Orthorhombic Hg3STe2 from first principles

The starting structure is a calculated one from the Alexandria database (agm003432791).

r2SCAN: meta-GGA DFT, gave the structure
HISS: hybrid DFT, at the r2SCAN geometry

Computing times, on virtual CPUs of a shared AMD EPYC server
Method | k-points | One run
r2SCAN | 4×4×4 | 3 min on 1 CPU
r2SCAN+D3(BJ) | 4×4×4 | 93 s on 2 CPUs
HISS | 2×2×2 | 1.8 min on 1 CPU
One run is the wall time to compute the 12-atom cell from scratch, at fixed geometry with those k-points, plus any analysis of its bands, orbitals and charges, which differs between methods.

Spin-orbit coupling is left out of the properties listed below, though the crystal holds Hg and Te. The formation energy's elemental references include the S8 molecule. For the thermal conductivity, force constants were fitted to randomly displaced supercells, with k-meshes of their own, for the phonons' Boltzmann equation with three-phonon, four-phonon and isotope scattering. The crystal is perfect, ordered and at its 0 K volume, and conduction and scattering by electrons are left out. With r2SCAN or PBEsol, half of about 90 measured crystals came within a fifth and nine in ten within a factor of 2, not counting the softest and most anharmonic, for which no value is given. Heat that tunnels between modes is added, by Wigner's formula. Where a gap was too narrow for Born charges, long-range dipole forces are left out, which in tests changed a value by up to about 10%. Where vibrations are sensitive to thermal motion, as here, PBEsol has typically come out a sixth too low. A random alloy can conduct several times less than an ordered one, and tens of times less if its masses differ widely. A learned potential lacks long-range dipole forces, and is typically 10 to 25% from DFT. HISS is a doubly range-separated hybrid on PBE, with exact exchange only at middle range.

Property | r2SCAN | HISS
Band gap (eV) | 0.00 | 0.41
Formation energy (eV/atom) | −0.193 | n/a
Volume per atom (Å³) | 32.05 | n/a
Mean lattice thermal conductivity at 300 K (W/(m K)) | 0.39 | n/a

It has no band gap in r2SCAN. PBEsol in a DFT program disagrees on the mean lattice thermal conductivity at 300 K, giving 0.70 W/(m K).

At 0 K, r2SCAN finds no imaginary vibration at the zone centre.

The crystal is orthorhombic (Cmc21). Its primitive cell in POSCAR format:
Hg3STe2
1.0
6.7438 -3.8702 0
6.7438 3.8702 0
0 0 7.3687
S Te Hg
2 4 6
Direct
0.1558 0.8442 0.647
0.8442 0.1558 0.147
0.4922 0.8339 0.1518
0.5078 0.1661 0.6518
0.1661 0.5078 0.1518
0.8339 0.4922 0.6518
0.15 0.85 0.9965
0.85 0.15 0.4965
0.476 0.8341 0.5383
0.524 0.1659 0.0383
0.1659 0.524 0.5383
0.8341 0.476 0.0383